Relaxed structures: InAlO2

One point defect at a time was put into InAlO2: Al vacancy; In vacancy; O interstitial. The perfect cell has 28 atoms. Its lattice was held, and the atoms relaxed.

InAlO2 (R-3m), relaxed in r2SCAN (VASP):
{"group": "R-3m", "cell": {"a": 2.897, "c": 19.348}, "sites": [["Al", "3b", 0, 0, 0.5], ["In", "3a", 0, 0, 0], ["O", "6c", 0, 0, 0.1171]]}

InAlO2 (R-3m), relaxed in PBEsol (VASP):
{"group": "R-3m", "cell": {"a": 2.902, "c": 19.331}, "sites": [["Al", "3b", 0, 0, 0.5], ["In", "3a", 0, 0, 0], ["O", "6c", 0, 0, 0.1169]]}

A neutral Al vacancy in InAlO2 (R-3m), 28-atom cell, relaxed in r2SCAN (VASP):
{"group": "R-3", "cell": {"a": 7.666, "c": 19.348}, "sites": [["Al", "18f", 0.051, 0.8075, 0.667], ["In", "3b", 0, 0, 0.5], ["In", "18f", 0.0462, 0.8111, 0.1636], ["O", "6c", 0, 0, 0.3808], ["O", "18f", 0.0441, 0.8056, 0.2814], ["O", "18f", 0.0544, 0.7854, 0.0544]]}

A neutral Al vacancy in InAlO2 (R-3m), 28-atom cell, relaxed in PBEsol (VASP):
{"group": "R-3", "cell": {"a": 7.677, "c": 19.331}, "sites": [["Al", "18f", 0.0507, 0.8074, 0.667], ["In", "3b", 0, 0, 0.5], ["In", "18f", 0.0462, 0.8112, 0.1638], ["O", "6c", 0, 0, 0.381], ["O", "18f", 0.0442, 0.8058, 0.2812], ["O", "18f", 0.0545, 0.7859, 0.0545]]}

A neutral In vacancy in InAlO2 (R-3m), 28-atom cell, spin-polarized, relaxed in r2SCAN (VASP):
{"group": "R-3", "cell": {"a": 7.666, "c": 19.348}, "sites": [["Al", "3b", 0, 0, 0.5], ["Al", "18f", 0.0477, 0.8128, 0.1653], ["In", "18f", 0.0507, 0.8037, 0.6667], ["O", "6c", 0, 0, 0.1185], ["O", "18f", 0.0454, 0.8077, 0.5495], ["O", "18f", 0.0481, 0.8078, 0.7829]]}

A neutral In vacancy in InAlO2 (R-3m), 28-atom cell, spin-polarized, relaxed in PBEsol (VASP):
{"group": "R-3", "cell": {"a": 7.677, "c": 19.331}, "sites": [["Al", "3b", 0, 0, 0.5], ["Al", "18f", 0.0477, 0.813, 0.1653], ["In", "18f", 0.0509, 0.8041, 0.6667], ["O", "6c", 0, 0, 0.1181], ["O", "18f", 0.0452, 0.8076, 0.5497], ["O", "18f", 0.0482, 0.8079, 0.7827]]}

A neutral O interstitial in InAlO2 (R-3m), 28-atom cell, relaxed in r2SCAN (VASP):
{"group": "R3", "cell": {"a": 7.666, "c": 19.348}, "sites": [["Al", "3a", 0, 0, 0.3588], ["Al", "9b", 0.0469, 0.8088, 0.0222], ["Al", "9b", 0.1436, 0.4284, 0.354], ["In", "3a", 0, 0, 0.8543], ["In", "9b", 0.0522, 0.7757, 0.5225], ["In", "9b", 0.1376, 0.4357, 0.8554], ["O", "3a", 0, 0, 0.5183], ["O", "3a", 0, 0, 0.737], ["O", "3a", 0, 0, 0.9723], ["O", "9b", 0.0493, 0.8062, 0.4046], ["O", "9b", 0.0506, 0.8087, 0.6383], ["O", "9b", 0.1423, 0.4285, 0.7385], ["O", "9b", 0.1437, 0.4289, 0.9726]]}

A neutral O interstitial in InAlO2 (R-3m), 28-atom cell, relaxed in PBEsol (VASP):
{"group": "R3", "cell": {"a": 7.677, "c": 19.331}, "sites": [["Al", "3a", 0, 0, 0.2163], ["Al", "9b", 0.0468, 0.8088, 0.8794], ["Al", "9b", 0.1436, 0.4283, 0.2112], ["In", "3a", 0, 0, 0.7114], ["In", "9b", 0.0522, 0.7754, 0.3799], ["In", "9b", 0.1372, 0.4359, 0.7127], ["O", "3a", 0, 0, 0.3737], ["O", "3a", 0, 0, 0.5944], ["O", "3a", 0, 0, 0.8293], ["O", "9b", 0.0494, 0.8058, 0.262], ["O", "9b", 0.0508, 0.8091, 0.4951], ["O", "9b", 0.1422, 0.4284, 0.5959], ["O", "9b", 0.1439, 0.429, 0.8296]]}
